Sn3PtSe2S6 (R-3m)

Sn3PtSe2S6 was built from Sn3PtS8 (R-3m; itself made from SnS2 by substitution) by replacing 25% of the S by Se in an ordered pattern.

We optimised the atoms and lattice with plane-wave PBEsol in VASP, keeping the symmetry. We then ran the hybrid HSE06@PBE (GPAW) on the result. For comparison we relaxed it with the machine-learned potential PET-OMat-S.

Computing times, on virtual CPUs of a shared server
Method | k-points | One run
PBEsol (VASP) | 4×4×4 | not given
r2SCAN (VASP) | 4×4×4 | not given
HSE06@PBE (GPAW) | 3×3×3 | 3.6 min on 4 CPUs
PET-OMat-S | n/a | under 1 s on 1 CPU
One run is the wall time to compute the 12-atom cell from scratch, at fixed geometry with those k-points, plus any analysis of its bands, orbitals and charges, which differs between methods.

Spin-orbit coupling is left out of the properties listed below, though the crystal holds Pt. The formation energy's elemental references include the S8 molecule.

The crystal is trigonal (R-3m). Its primitive cell in POSCAR format:
Sn3PtSe2S6
1.0
-3.7311 -2.1542 5.8324
3.7311 -2.1542 5.8324
0 4.3084 5.8324
Se S Sn Pt
2 6 3 1
Direct
0.7603 0.7603 0.7603
0.2397 0.2397 0.2397
0.7293 0.2765 0.7293
0.7293 0.7293 0.2765
0.2765 0.7293 0.7293
0.2707 0.7235 0.2707
0.2707 0.2707 0.7235
0.7235 0.2707 0.2707
0.5 0 0.5
0.5 0.5 0
0 0.5 0.5
0.5 0.5 0.5

Method | Band gap (eV) | Formation energy (eV/atom) | Volume per atom (Å³) | Bulk modulus (GPa)
PBEsol | 0.50 | −0.418 | 23.44 | n/a
HSE06@PBE | 1.18 | n/a | n/a | n/a
PET-OMat-S | n/a | −0.385 | 24.60 | 39

In PBEsol the gap is direct; the valence edge is mainly Se p and S p; the conduction edge is mainly S p and Sn s.

At 0 K, PET-OMat-S finds no imaginary vibration at the zone centre. Its PBEsol energy of mixing from Sn3PtS8 and Sn3PtSe8 in the R-3m structure is +8 meV/atom.